Relaxed structures: Si2CGe

Biaxial strain was applied to Si2CGe in the (0001) plane. Positive strain is tensile. Indices refer to the conventional cell of the ordered crystal (P3m1). The atoms and the rest of the lattice relaxed, so that the only stress is the imposed one.

Si2CGe (P3m1), relaxed in PBEsol (GPAW):
{"group": "P3m1", "cell": {"a": 3.379, "c": 18.045}, "sites": [["C", "1a", 0, 0, 0.2188], ["C", "1a", 0, 0, 0.6889], ["C", "1c", "2/3", "1/3", 0.5532], ["Ge", "1b", "1/3", "2/3", 0.3915], ["Ge", "1b", "1/3", "2/3", 0.8603], ["Ge", "1c", "2/3", "1/3", 0.0568], ["Si", "1a", 0, 0, 0.3243], ["Si", "1a", 0, 0, 0.7938], ["Si", "1b", "1/3", "2/3", 0.5242], ["Si", "1b", "1/3", "2/3", 0.9897], ["Si", "1c", "2/3", "1/3", 0.1896], ["Si", "1c", "2/3", "1/3", 0.6588]]}

Si2CGe (P3m1), -1% biaxial strain in the (0001) plane, relaxed in PBEsol (GPAW):
{"group": "P3m1", "cell": {"a": 3.344, "c": 18.19}, "sites": [["C", "1a", 0, 0, 0.2187], ["C", "1a", 0, 0, 0.6887], ["C", "1c", "2/3", "1/3", 0.5537], ["Ge", "1b", "1/3", "2/3", 0.3926], ["Ge", "1b", "1/3", "2/3", 0.8606], ["Ge", "1c", "2/3", "1/3", 0.0576], ["Si", "1a", 0, 0, 0.3233], ["Si", "1a", 0, 0, 0.7928], ["Si", "1b", "1/3", "2/3", 0.5248], ["Si", "1b", "1/3", "2/3", 0.9889], ["Si", "1c", "2/3", "1/3", 0.1895], ["Si", "1c", "2/3", "1/3", 0.6587]]}

Si2CGe (P3m1), -0.5% biaxial strain in the (0001) plane, relaxed in PBEsol (GPAW):
{"group": "P3m1", "cell": {"a": 3.361, "c": 18.108}, "sites": [["C", "1a", 0, 0, 0.2187], ["C", "1a", 0, 0, 0.6889], ["C", "1c", "2/3", "1/3", 0.5535], ["Ge", "1b", "1/3", "2/3", 0.392], ["Ge", "1b", "1/3", "2/3", 0.8605], ["Ge", "1c", "2/3", "1/3", 0.057], ["Si", "1a", 0, 0, 0.3238], ["Si", "1a", 0, 0, 0.7935], ["Si", "1b", "1/3", "2/3", 0.5245], ["Si", "1b", "1/3", "2/3", 0.9893], ["Si", "1c", "2/3", "1/3", 0.1894], ["Si", "1c", "2/3", "1/3", 0.6589]]}

Si2CGe (P3m1), +0.5% biaxial strain in the (0001) plane, relaxed in PBEsol (GPAW):
{"group": "P3m1", "cell": {"a": 3.395, "c": 17.995}, "sites": [["C", "1a", 0, 0, 0.219], ["C", "1a", 0, 0, 0.6888], ["C", "1c", "2/3", "1/3", 0.5529], ["Ge", "1b", "1/3", "2/3", 0.3909], ["Ge", "1b", "1/3", "2/3", 0.8602], ["Ge", "1c", "2/3", "1/3", 0.0567], ["Si", "1a", 0, 0, 0.325], ["Si", "1a", 0, 0, 0.794], ["Si", "1b", "1/3", "2/3", 0.5238], ["Si", "1b", "1/3", "2/3", 0.99], ["Si", "1c", "2/3", "1/3", 0.19], ["Si", "1c", "2/3", "1/3", 0.6587]]}

Si2CGe (P3m1), +1% biaxial strain in the (0001) plane, relaxed in PBEsol (GPAW):
{"group": "P3m1", "cell": {"a": 3.411, "c": 17.936}, "sites": [["C", "1a", 0, 0, 0.2191], ["C", "1a", 0, 0, 0.6889], ["C", "1c", "2/3", "1/3", 0.5527], ["Ge", "1b", "1/3", "2/3", 0.3903], ["Ge", "1b", "1/3", "2/3", 0.86], ["Ge", "1c", "2/3", "1/3", 0.0565], ["Si", "1a", 0, 0, 0.3255], ["Si", "1a", 0, 0, 0.7943], ["Si", "1b", "1/3", "2/3", 0.5234], ["Si", "1b", "1/3", "2/3", 0.9905], ["Si", "1c", "2/3", "1/3", 0.1902], ["Si", "1c", "2/3", "1/3", 0.6587]]}

Si2CGe (P3m1), +1% biaxial strain in the (0001) plane, other dimensions held, relaxed in PBEsol (GPAW):
{"group": "P3m1", "cell": {"a": 3.411, "c": 18.049}, "sites": [["C", "1a", 0, 0, 0.2193], ["C", "1a", 0, 0, 0.689], ["C", "1c", "2/3", "1/3", 0.5529], ["Ge", "1b", "1/3", "2/3", 0.3905], ["Ge", "1b", "1/3", "2/3", 0.86], ["Ge", "1c", "2/3", "1/3", 0.0565], ["Si", "1a", 0, 0, 0.3253], ["Si", "1a", 0, 0, 0.7942], ["Si", "1b", "1/3", "2/3", 0.5235], ["Si", "1b", "1/3", "2/3", 0.9902], ["Si", "1c", "2/3", "1/3", 0.1901], ["Si", "1c", "2/3", "1/3", 0.6586]]}
